Sn3HgS4 (Cmmm)

This crystal was derived from Mg3HgS4 (Cmmm; itself made from Mg3ZnO4 by substitution) by replacing Mg by Sn.

How was it computed?
We optimised the atoms and lattice with plane-wave PBEsol, keeping the symmetry. For comparison we relaxed it with the hybrid HSE06 and the machine-learned potential PET-OMat-S.

Computing times, on virtual CPUs of a shared Intel Xeon server
Method | k-points | One run
PBEsol | 6×6×10 | 4 min on 2 CPUs
r2SCAN | 6×6×10 | 2.4 min on 1 CPU
HSE06 | 6×6×10 | 2.5 min on 8 CPUs
PET-OMat-S | n/a | 1 s on 1 CPU
One run is the wall time to compute the 8-atom cell from scratch, at fixed geometry with those k-points, plus any analysis of its bands, orbitals and charges, which differs between methods.

A machine-learned potential finds that this structure, once disturbed, distorts and gains at least 23 meV per atom. The formation energy's elemental references include the S8 molecule. HSE06 tends to make a metal's bands too wide and its moments too large, so a GGA is often nearer to measurement. The density of states is a broadened average over interpolated bands, and can be 20% or more from the value at the Fermi level itself.

Where are the atoms?
data_Sn3HgS4
_symmetry_space_group_name_H-M 'Cmmm'
_symmetry_Int_Tables_number 65
_cell_length_a 7.943
_cell_length_b 11.365
_cell_length_c 4.029
_cell_angle_alpha 90
_cell_angle_beta 90
_cell_angle_gamma 90
loop_
_atom_site_label
_atom_site_fract_x
_atom_site_fract_y
_atom_site_fract_z
Sn1 0 0.5 0
Sn2 0.25 0.25 0.5
S1 0 0.2505 0
S2 0.2477 0 0.5
Hg1 0 0 0

What is known of its stability?
At 0 K, PBEsol finds no imaginary vibration at the zone centre, though r2SCAN in a DFT program finds it unstable, with imaginary vibration at the zone centre (down to 69i cm⁻¹).

What does the calculation predict?
Formation energy (eV/atom): PBEsol gives −0.369, HSE06 gives −0.263, PET-OMat-S gives −0.306
Volume per atom (Å³): PBEsol gives 22.73, HSE06 gives 23.52, PET-OMat-S gives 24.11
Bulk modulus (GPa): PET-OMat-S gives 55
Density of states at E_F (states/eV per atom): PBEsol gives 0.21, HSE06 gives 0.10
Shear modulus (GPa): PET-OMat-S gives 17
Debye temperature from elasticity (K): PET-OMat-S gives 195

It has no band gap in PBEsol. It has none in HSE06 either.